Triclinic Ga2Al2PSb3 from first principles

Ga2Al2PSb3 was modelled from Ga2Al2AsSb3 (C2; itself made from GaSb by substitution) by replacing As by P, then rearranging the P and Sb atoms into a pattern of space group P1.

HSE06: hybrid DFT (VASP), gave the structure
r2SCAN: meta-GGA DFT (VASP), relaxed for itself

Computing times, on virtual CPUs of a shared Intel Xeon server
Method | k-points | One run
HSE06 (VASP) | 2×2×2 | 5.5 min on 16 CPUs
r2SCAN (VASP) | 4×4×3 | 3.3 min on 8 CPUs
rSCAN (VASP) | 4×4×3 | 6.7 min on 4 CPUs
TASK (VASP) | 4×4×3 | 3.3 min on 4 CPUs
B3LYP (VASP) | 2×2×2 | 2.5 min on 16 CPUs
One run is the wall time to compute the 16-atom cell from scratch, at fixed geometry with those k-points, plus any analysis of its bands, orbitals and charges, which differs between methods. Semilocal runs correct the energies, forces and stresses of HSE06 (VASP) for a coarse k-mesh, and a single run's time leaves them out.

Spin-orbit coupling is left out of the properties listed below, though the crystal holds Sb. The formation energy's elemental references include orthorhombic P. The HSE06 k-mesh is coarse, which can put its gap about 0.05 eV off.

Band gap (eV): HSE06 gives 1.07, r2SCAN gives 0.73
Formation energy (eV/atom): HSE06 gives −0.310, r2SCAN gives −0.294
Volume per atom (Å³): HSE06 gives 26.68, r2SCAN gives 26.74

In HSE06 the gap is direct in this ordered cell; the valence edge is mainly Sb p. The machine-learned potential PET-OMAD-S+D3(BJ) disagrees on the formation energy, giving −0.114 eV/atom. PBEsol in the program VASP disagrees on the band gap, giving 0.35 eV.

At 0 K, the machine-learned potential PET-OMAD-S+D3(BJ) finds no imaginary vibration at the zone centre. In HSE06 another ordering, of space group P1, lies 10 meV/atom lower.

The crystal is triclinic (P1). Its primitive cell in fractional coordinates:
a, b, c = 7.307, 7.315, 8.463 Å; α, β, γ = 90.02°, 90.03°, 70.71°
Al 0.6885 0.5683 0.6879
Al 0.168 0.0768 0.2053
Al 0.6988 0.0728 0.96
Al 0.1957 0.5317 0.4346
Ga 0.188 0.5681 0.9371
Ga 0.67 0.0754 0.4203
Ga 0.6942 0.5358 0.1894
Ga 0.1988 0.0699 0.6666
Sb 0.3133 0.6876 0.1924
Sb 0.8129 0.1868 0.6834
Sb 0.3107 0.6879 0.68
Sb 0.8115 0.6896 0.9457
Sb 0.3114 0.1881 0.9408
Sb 0.8131 0.6885 0.4314
P 0.8123 0.1878 0.1955
P 0.3126 0.185 0.4297